Relaxed structures: Ga2Al5As7

In Ga2Al5As7, every As atom was replaced by N, P or Sb. Each began in the structure of Ga2Al5As7, and the atoms and the lattice relaxed within its symmetry.

Ga2Al5As7 (R3m), relaxed in LDA (VASP):
{"group": "R3m", "cell": {"a": 3.986, "c": 68.305}, "sites": [["Al", "3a", 0, 0, 0.0003], ["Al", "3a", 0, 0, 0.1427], ["Al", "3a", 0, 0, 0.2858], ["Al", "3a", 0, 0, 0.5714], ["Al", "3a", 0, 0, 0.857], ["As", "3a", 0, 0, 0.1069], ["As", "3a", 0, 0, 0.2501], ["As", "3a", 0, 0, 0.3929], ["As", "3a", 0, 0, 0.5356], ["As", "3a", 0, 0, 0.6788], ["As", "3a", 0, 0, 0.8212], ["As", "3a", 0, 0, 0.9645], ["Ga", "3a", 0, 0, 0.4284], ["Ga", "3a", 0, 0, 0.7144]]}

Ga2Al5N7 (R3m), relaxed in r2SCAN (our DFT code):
{"group": "R3m", "cell": {"a": 3.116, "c": 53.451}, "sites": [["Al", "3a", 0, 0, 0.0011], ["Al", "3a", 0, 0, 0.1423], ["Al", "3a", 0, 0, 0.4286], ["Al", "3a", 0, 0, 0.7148], ["Al", "3a", 0, 0, 0.856], ["Ga", "3a", 0, 0, 0.2865], ["Ga", "3a", 0, 0, 0.5707], ["N", "3a", 0, 0, 0.0365], ["N", "3a", 0, 0, 0.1778], ["N", "3a", 0, 0, 0.3231], ["N", "3a", 0, 0, 0.464], ["N", "3a", 0, 0, 0.6071], ["N", "3a", 0, 0, 0.7503], ["N", "3a", 0, 0, 0.8912]]}

Ga2Al5N7 (R3m), relaxed in PBEsol (our DFT code):
{"group": "R3m", "cell": {"a": 3.12, "c": 53.507}, "sites": [["Al", "3a", 0, 0, 0.001], ["Al", "3a", 0, 0, 0.1424], ["Al", "3a", 0, 0, 0.4286], ["Al", "3a", 0, 0, 0.7148], ["Al", "3a", 0, 0, 0.856], ["Ga", "3a", 0, 0, 0.2864], ["Ga", "3a", 0, 0, 0.5708], ["N", "3a", 0, 0, 0.0365], ["N", "3a", 0, 0, 0.1778], ["N", "3a", 0, 0, 0.323], ["N", "3a", 0, 0, 0.464], ["N", "3a", 0, 0, 0.6071], ["N", "3a", 0, 0, 0.7503], ["N", "3a", 0, 0, 0.8913]]}

Ga2Al5Sb7 (R3m), relaxed in LDA (VASP):
{"group": "R3m", "cell": {"a": 4.323, "c": 73.992}, "sites": [["Al", "3a", 0, 0, 0.1431], ["Al", "3a", 0, 0, 0.4286], ["Al", "3a", 0, 0, 0.714], ["Al", "3a", 0, 0, 0.8576], ["Al", "3a", 0, 0, 0.9995], ["Ga", "3a", 0, 0, 0.2854], ["Ga", "3a", 0, 0, 0.5717], ["Sb", "3a", 0, 0, 0.0354], ["Sb", "3a", 0, 0, 0.179], ["Sb", "3a", 0, 0, 0.3209], ["Sb", "3a", 0, 0, 0.4644], ["Sb", "3a", 0, 0, 0.6072], ["Sb", "3a", 0, 0, 0.7499], ["Sb", "3a", 0, 0, 0.8935]]}

Ga2Al5P7 (R3m), held on the lattice of Ga2Al5As7, relaxed in r2SCAN (our DFT code):
{"group": "R3m", "cell": {"a": 4.014, "c": 68.785}, "sites": [["Al", "3a", 0, 0, 0.1429], ["Al", "3a", 0, 0, 0.4286], ["Al", "3a", 0, 0, 0.7142], ["Al", "3a", 0, 0, 0.8572], ["Al", "3a", 0, 0, 0.9999], ["Ga", "3a", 0, 0, 0.2857], ["Ga", "3a", 0, 0, 0.5715], ["P", "3a", 0, 0, 0.0357], ["P", "3a", 0, 0, 0.1787], ["P", "3a", 0, 0, 0.3214], ["P", "3a", 0, 0, 0.4643], ["P", "3a", 0, 0, 0.6071], ["P", "3a", 0, 0, 0.75], ["P", "3a", 0, 0, 0.8929]]}

Ga2Al5P7 (R3m), held on the lattice of Ga2Al5As7, relaxed in PBEsol (our DFT code):
{"group": "R3m", "cell": {"a": 4.011, "c": 68.721}, "sites": [["Al", "3a", 0, 0, 0.1429], ["Al", "3a", 0, 0, 0.4286], ["Al", "3a", 0, 0, 0.7142], ["Al", "3a", 0, 0, 0.8572], ["Al", "3a", 0, 0, 0.9998], ["Ga", "3a", 0, 0, 0.2856], ["Ga", "3a", 0, 0, 0.5715], ["P", "3a", 0, 0, 0.0356], ["P", "3a", 0, 0, 0.1787], ["P", "3a", 0, 0, 0.3213], ["P", "3a", 0, 0, 0.4643], ["P", "3a", 0, 0, 0.6071], ["P", "3a", 0, 0, 0.75], ["P", "3a", 0, 0, 0.893]]}
